Relaxed structures: Cu4O3

The amount of N in Cu4O3 was varied, by putting it in place of one O atom (site 1 of 2) in cells of 28 and 14 atoms. In each cell the atoms and the lattice relaxed.

Cu4O3 (I41/amd), spin-polarized, relaxed in r2SCAN+D3(BJ):
{"group": "I4_1/amd", "origin": 2, "cell": {"a": 5.764, "c": 9.843}, "sites": [["Cu", "8c", 0, 0, 0], ["Cu", "8d", 0, 0, 0.5], ["O", "4b", 0, 0.25, 0.375], ["O", "8e", 0, 0.25, 0.1133]]}

Cu4O3 (I41/amd), spin-polarized, relaxed in HSE06:
{"group": "I4_1/amd", "origin": 2, "cell": {"a": 5.84, "c": 9.866}, "sites": [["Cu", "8c", 0, 0, 0], ["Cu", "8d", 0, 0, 0.5], ["O", "4b", 0, 0.25, 0.375], ["O", "8e", 0, 0.25, 0.1139]]}

N substituting for O (site 1 of 2) in Cu4O3 (I41/amd), 8.33% N, spin-polarized, relaxed in r2SCAN:
{"group": "C222", "cell": {"a": 8.188, "b": 9.807, "c": 8.218}, "sites": [["Cu", "8l", 0.1234, 0.1233, 0.1212], ["Cu", "8l", 0.1246, 0.3735, 0.3757], ["Cu", "8l", 0.1256, 0.1238, 0.626], ["Cu", "8l", 0.1265, 0.3741, 0.8734], ["N", "2a", 0, 0, 0], ["O", "2c", 0, 0.5, 0.5], ["O", "4g", 0, 0.2631, 0], ["O", "4h", 0, 0.2357, 0.5], ["O", "4k", 0.25, 0.25, 0.2463], ["O", "8l", 0.2497, 0.4902, 0.7504]]}

N substituting for O (site 1 of 2) in Cu4O3 (I41/amd), 8.33% N, spin-polarized, relaxed in PBEsol:
{"group": "C222", "cell": {"a": 8.2, "b": 9.723, "c": 8.2}, "sites": [["Cu", "8l", 0.1242, 0.3741, 0.3739], ["Cu", "8l", 0.1242, 0.1223, 0.1223], ["Cu", "8l", 0.1253, 0.1243, 0.6257], ["Cu", "8l", 0.1261, 0.3717, 0.8741], ["N", "2a", 0, 0, 0], ["O", "2c", 0, 0.5, 0.5], ["O", "4g", 0, 0.2596, 0], ["O", "4h", 0, 0.2361, 0.5], ["O", "4k", 0.25, 0.25, 0.2461], ["O", "8l", 0.25, 0.012, 0.7523]]}

N substituting for O (site 1 of 2) in Cu4O3 (I41/amd), 8.33% N, spin-polarized, relaxed in r2SCAN+D3(BJ):
{"group": "C222", "cell": {"a": 8.129, "b": 9.807, "c": 8.164}, "sites": [["Cu", "8l", 0.1235, 0.1233, 0.1213], ["Cu", "8l", 0.1246, 0.3734, 0.3758], ["Cu", "8l", 0.1256, 0.1236, 0.626], ["Cu", "8l", 0.1265, 0.3741, 0.8733], ["N", "2a", 0, 0, 0], ["O", "2c", 0, 0.5, 0.5], ["O", "4g", 0, 0.2626, 0], ["O", "4h", 0, 0.236, 0.5], ["O", "4k", 0.25, 0.25, 0.2463], ["O", "8l", 0.2496, 0.4908, 0.7504]]}

N substituting for O (site 1 of 2) in Cu4O3 (I41/amd), 16.7% N, spin-polarized, relaxed in r2SCAN:
{"group": "I-4m2", "cell": {"a": 5.791, "c": 9.8}, "sites": [["Cu", "8i", 0, 0.2493, 0.1252], ["Cu", "8i", 0, 0.2526, 0.627], ["N", "2d", 0, 0.5, 0.75], ["O", "2b", 0, 0, 0.5], ["O", "4e", 0, 0, 0.2394], ["O", "4f", 0, 0.5, 0.0125]]}

N substituting for O (site 1 of 2) in Cu4O3 (I41/amd), 16.7% N, spin-polarized, relaxed in PBEsol:
{"group": "I-4m2", "cell": {"a": 5.784, "c": 9.716}, "sites": [["Cu", "8i", 0, 0.2465, 0.1226], ["Cu", "8i", 0, 0.2541, 0.6265], ["N", "2d", 0, 0.5, 0.75], ["O", "2b", 0, 0, 0.5], ["O", "4e", 0, 0, 0.2391], ["O", "4f", 0, 0.5, 0.0117]]}

N substituting for O (site 1 of 2) in Cu4O3 (I41/amd), 16.7% N, spin-polarized, relaxed in r2SCAN+D3(BJ):
{"group": "I-4m2", "cell": {"a": 5.751, "c": 9.797}, "sites": [["Cu", "8i", 0, 0.2492, 0.1251], ["Cu", "8i", 0, 0.2526, 0.6269], ["N", "2d", 0, 0.5, 0.75], ["O", "2b", 0, 0, 0.5], ["O", "4e", 0, 0, 0.2399], ["O", "4f", 0, 0.5, 0.012]]}

N substituting for O (site 1 of 2) in Cu4O3 (I41/amd), 16.7% N, spin-polarized, relaxed in HSE06 (doubtful):
{"group": "I-4m2", "cell": {"a": 5.813, "c": 9.871}, "sites": [["Cu", "8i", 0, 0.2498, 0.1262], ["Cu", "8i", 0, 0.2522, 0.626], ["N", "2d", 0, 0.5, 0.75], ["O", "2b", 0, 0, 0.5], ["O", "4e", 0, 0, 0.2409], ["O", "4f", 0, 0.5, 0.0123]]}
